Hf3NbPd8 (Immm)

This crystal was built from TaPd2 (Immm) by replacing 25% of the Ta by Nb in an ordered pattern, then replacing Ta by V, then replacing V by Hf.

How was it computed?
The DFT code relaxed the cell in PBEsol, with the DFT code's soft PAW datasets, plane waves to 420 eV, Gaussian smearing of 0.1 eV. A copy was also relaxed with the hybrid HSE06 and the machine-learned potential PET-MAD-S 1.6.

Computing times, on virtual CPUs of a shared AMD EPYC server
Method | k-points | One run
PBEsol | 7×5×5 | 79 s on 1 CPU
r2SCAN | 7×5×5 | 74 s on 1 CPU
HSE06 | 7×5×5 | 89 s on 8 CPUs
PET-MAD-S 1.6 | n/a | under 1 s on 1 CPU
PBEsol+DMFT (w2dynamics) | 8×8×8 | not given
One run is the wall time to compute the 12-atom cell from scratch, at fixed geometry with those k-points, plus any analysis of its bands, orbitals and charges, which differs between methods. DMFT's k-points and times are for primitive cells, which can have fewer atoms, and one run covers its bands and all the iterations of its loop.

The cell's proportions changed by 40% as it relaxed. PBEsol: This metal's shear constants change too much with the k-mesh or smearing to give. HSE06 tends to make a metal's bands too wide and its moments too large, so a GGA is often nearer to measurement. The density of states is a broadened average over interpolated bands, and can be 20% or more from the value at the Fermi level itself.

What does the calculation predict?
Property | PBEsol | HSE06 | PET-MAD-S 1.6
Formation energy (eV/atom) | −0.711 | −0.870 | −0.713
Volume per atom (Å³) | 16.26 | 16.60 | 16.55
Bulk modulus (GPa) | 188 | n/a | 165
Density of states within 0.4 eV of E_F (states/eV per atom) | 0.53 | 0.39 | n/a

It has no band gap in PBEsol. It has none in HSE06 either. Dynamical mean-field theory (PBEsol+DMFT in w2dynamics; U = 3 eV and J = 0.48 eV on Nb d) describes the paramagnet at 600 K. Such results depend on U and J. The paramagnet is a Fermi liquid. It has a mass enhancement of 1.0 and no large unscreened d moment.

What is known of its stability?
At 0 K, PBEsol finds a vibration that is very soft or unstable, though r2SCAN in a DFT program finds no imaginary vibration at the zone centre.

Where are the atoms?
The crystal is orthorhombic (Immm). Its primitive cell in extended XYZ format, in Å:
12
Lattice="-3.3744 -3.375 0 -5.0655 1.6901 -4.2787 5.0655 -1.6901 -4.2787" pbc="T T T"
Pd 0.034 -3.408 -5.661
Pd 0 0 -5.681
Pd -3.408 0.033 -5.661
Pd -1.687 -1.688 -1.384
Pd 0 0 -2.876
Pd -3.408 0.033 -2.897
Pd -1.687 -1.688 -7.174
Pd 0.034 -3.408 -2.897
Nb 0 0 0
Hf 1.685 -1.685 -4.279
Hf -1.687 -1.688 -4.279
Hf -5.059 -1.69 -4.279